Monoclinic Na4GaI5 from first principles

The starting structure is a calculated one from the Alexandria database (agm006102099).

How was it computed?
We optimised the atoms and lattice with plane-wave HSE06 in VASP, keeping the symmetry. We then ran G0W0@r2SCAN (VASP) on the result. For comparison we relaxed it with r2SCAN (VASP).

Computing times, on virtual CPUs of a shared Intel Xeon server
Method | k-points | One run
HSE06 (VASP) | 3×3×3 | 6.2 min on 12 CPUs
r2SCAN (VASP) | 6×6×6 | 4 min on 4 CPUs
OFR2 (VASP) | 6×6×6 | 5.1 min on 2 CPUs
B3PW91 (VASP) | 3×3×3 | 2.9 min on 16 CPUs
G0W0@r2SCAN (VASP) | 4×4×4 | 50 min on 16 CPUs
One run is the wall time to compute the 10-atom cell from scratch, at fixed geometry with those k-points, plus any analysis of its bands, orbitals and charges, which differs between methods. Semilocal runs correct the energies, forces and stresses of HSE06 (VASP) for a coarse k-mesh, and a single run's time leaves them out.

The G0W0@r2SCAN k-mesh misses a band edge, which was reached by a step of 0.08 eV along the r2SCAN bands. Spin-orbit coupling is left out of the properties listed below, though the crystal holds I. The formation energy's elemental references include the I2 molecule. The HSE06 k-mesh is coarse, which can put its gap about 0.1 eV off.

Where are the atoms?
The crystal is monoclinic (C2/m). Its primitive cell in fractional coordinates:
a, b, c = 4.607, 7.996, 10.322 Å; α, β, γ = 75.09°, 102.89°, 106.74°
Na 0.7978 0.3938 0.2019
Na 0.2022 0.6062 0.7981
Na 0.598 0.7969 0.3991
Na 0.402 0.2031 0.6009
Ga 0 0 0
I 0 0.5 0.5
I 0.7983 0.9013 0.6952
I 0.2017 0.0987 0.3048
I 0.6033 0.3098 0.8968
I 0.3967 0.6902 0.1032

Na has 6 I at 3.24 to 3.27 Å; Ga has 6 I at 3.31 to 3.32 Å.

What does the calculation predict?
Property | HSE06 | G0W0@r2SCAN | r2SCAN
Band gap (eV) | 3.86 | 4.67 | 3.47
Formation energy (eV/atom) | −1.252 | n/a | −1.362
Volume per atom (Å³) | 34.72 | n/a | 34.16
Harmonic-mean hole mass (m_e) | n/a | n/a | 1.09

In HSE06 the gap is indirect. Local-orbital LDA in the program SIESTA disagrees on the volume per atom, giving 31.27 Å³.

What is known of its stability?
At 0 K, the machine-learned potential PET-OMat-S finds no imaginary vibration in a supercell of 40 atoms.